Relaxed structures: CsCu4Se3

One point defect at a time was put into CsCu4Se3: Cu vacancy; Se vacancy (4-fold site). The perfect cell has 32 atoms. Its lattice was held, and the atoms relaxed.

CsCu4Se3 (P4/mmm), relaxed in PBEsol:
{"group": "P4/mmm", "cell": {"a": 3.992, "c": 10.12}, "sites": [["Cs", "1a", 0, 0, 0], ["Cu", "4i", 0, 0.5, 0.3486], ["Se", "1b", 0, 0, 0.5], ["Se", "2h", 0.5, 0.5, 0.2176]]}

A neutral Cu vacancy in CsCu4Se3 (P4/mmm), 32-atom cell, relaxed in PBEsol:
{"group": "Imm2", "cell": {"a": 7.984, "b": 7.984, "c": 20.24}, "sites": [["Cs", "4c", 0.246, 0.5, 0.2523], ["Cs", "4c", 0.2489, 0, 0.251], ["Cu", "2a", 0, 0, 0.0725], ["Cu", "2a", 0, 0, 0.5746], ["Cu", "2a", 0, 0, 0.93], ["Cu", "2b", 0, 0.5, 0.0651], ["Cu", "2b", 0, 0.5, 0.4138], ["Cu", "2b", 0, 0.5, 0.5794], ["Cu", "2b", 0, 0.5, 0.9288], ["Cu", "8e", 0.2448, 0.2491, 0.4259], ["Cu", "8e", 0.2473, 0.2472, 0.5743], ["Se", "4c", 0.2419, 0, 0.498], ["Se", "4c", 0.2429, 0.5, 0.5003], ["Se", "4d", 0, 0.2385, 0.3613], ["Se", "4d", 0, 0.2475, 0.6419], ["Se", "4d", 0, 0.2491, 0.8632], ["Se", "4d", 0, 0.2526, 0.1374]]}

A neutral Cu vacancy in CsCu4Se3 (P4/mmm), 32-atom cell, relaxed in r2SCAN:
{"group": "Imm2", "cell": {"a": 8.145, "b": 8.145, "c": 20.371}, "sites": [["Cs", "4c", 0.2475, 0.5, 0.2519], ["Cs", "4c", 0.2488, 0, 0.2517], ["Cu", "2a", 0, 0, 0.0719], ["Cu", "2a", 0, 0, 0.5739], ["Cu", "2a", 0, 0, 0.9295], ["Cu", "2b", 0, 0.5, 0.0662], ["Cu", "2b", 0, 0.5, 0.4154], ["Cu", "2b", 0, 0.5, 0.5766], ["Cu", "2b", 0, 0.5, 0.9301], ["Cu", "8e", 0.2436, 0.2424, 0.4265], ["Cu", "8e", 0.2482, 0.2517, 0.5736], ["Se", "4c", 0.245, 0, 0.4998], ["Se", "4c", 0.2454, 0.5, 0.4993], ["Se", "4d", 0, 0.2427, 0.3632], ["Se", "4d", 0, 0.2486, 0.6386], ["Se", "4d", 0, 0.2498, 0.8657], ["Se", "4d", 0, 0.2516, 0.1356]]}

A neutral Se vacancy (4-fold site) in CsCu4Se3 (P4/mmm), 32-atom cell, relaxed in PBEsol:
{"group": "I4mm", "cell": {"a": 7.984, "c": 20.24}, "sites": [["Cs", "8c", 0.2492, 0.2492, 0.2495], ["Cu", "8d", 0, 0.2392, 0.4251], ["Cu", "8d", 0, 0.2478, 0.9276], ["Cu", "8d", 0, 0.2486, 0.5781], ["Cu", "8d", 0, 0.2597, 0.0711], ["Se", "2a", 0, 0, 0.1308], ["Se", "2a", 0, 0, 0.6451], ["Se", "2a", 0, 0, 0.8604], ["Se", "4b", 0, 0.5, 0.1423], ["Se", "4b", 0, 0.5, 0.3606], ["Se", "8c", 0.2427, 0.2427, 0.4984]]}
